Relaxed structures: NiTe

Sheets with different numbers of (0001) layers were taken from layered NiTe, stacked as in the bulk. Each sheet stands free in vacuum, and its atoms and in-plane lattice relaxed.

NiTe (R-3m), relaxed in PBE+D3(BJ) (VASP):
{"group": "R-3m", "cell": {"a": 3.799, "c": 19.472}, "sites": [["Ni", "6c", 0, 0, 0.1309], ["Te", "6c", 0, 0, 0.2614]]}

NiTe (R-3m), relaxed in LDA (SIESTA):
{"group": "R-3m", "cell": {"a": 3.749, "c": 19.67}, "sites": [["Ni", "6c", 0, 0, 0.1327], ["Te", "6c", 0, 0, 0.2612]]}

A sheet of NiTe (R-3m), 1 layer, relaxed in PBE+D3(BJ) (VASP):
4
Lattice="3.7731 0 0 -1.8866 3.2676 0 0 0 16.6912" pbc="T T F"
Te 0 2.178 6.463
Ni 0 0 7.668
Ni 0 2.178 9.023
Te 0 0 10.228

A sheet of NiTe (R-3m), 1 layer, relaxed in LDA (SIESTA):
4
Lattice="3.7029 0 0 -1.8515 3.2068 0 0 0 16.6912" pbc="T T F"
Te 0 2.138 6.441
Ni 0 0 7.697
Ni 0 2.138 8.994
Te 0 0 10.25

A sheet of NiTe (R-3m), 2 layers, relaxed in PBE+D3(BJ) (VASP):
8
Lattice="3.791 0 0 -1.8955 3.2831 0 0 0 23.1821" pbc="T T F"
Te 0 2.189 6.489
Ni 0 0 7.654
Ni 0 2.189 9.033
Te 0 0 10.21
Te 1.896 1.094 12.972
Ni 0 2.189 14.149
Ni 1.896 1.094 15.528
Te 0 2.189 16.693

A sheet of NiTe (R-3m), 2 layers, relaxed in LDA (SIESTA):
8
Lattice="3.7326 0 0 -1.8663 3.2325 0 0 0 23.1821" pbc="T T F"
Te 0 2.155 6.448
Ni 0 0 7.658
Ni 0 2.155 8.979
Te 0 0 10.198
Te 1.866 1.078 12.984
Ni 0 2.155 14.203
Ni 1.866 1.078 15.524
Te 0 2.155 16.734

A sheet of NiTe (R-3m), 3 layers, relaxed in PBE+D3(BJ) (VASP):
12
Lattice="3.793 0 0 -1.8965 3.2848 0 0 0 29.6731" pbc="T T F"
Te 0 2.19 6.489
Ni 0 0 7.65
Ni 0 2.19 9.032
Te 0 0 10.203
Te 1.897 1.095 12.982
Ni 0 2.19 14.141
Ni 1.897 1.095 15.532
Te 0 2.19 16.691
Te 0 0 19.47
Ni 1.897 1.095 20.641
Ni 0 0 22.023
Te 1.897 1.095 23.184

A sheet of NiTe (R-3m), 3 layers, relaxed in LDA (SIESTA):
12
Lattice="3.7341 0 0 -1.867 3.2338 0 0 0 29.6731" pbc="T T F"
Te 0 2.156 6.4
Ni 0 0 7.61
Ni 0 2.156 8.93
Te 0 0 10.148
Te 1.867 1.078 12.965
Ni 0 2.156 14.171
Ni 1.867 1.078 15.502
Te 0 2.156 16.708
Te 0 0 19.525
Ni 1.867 1.078 20.743
Ni 0 0 22.063
Te 1.867 1.078 23.273
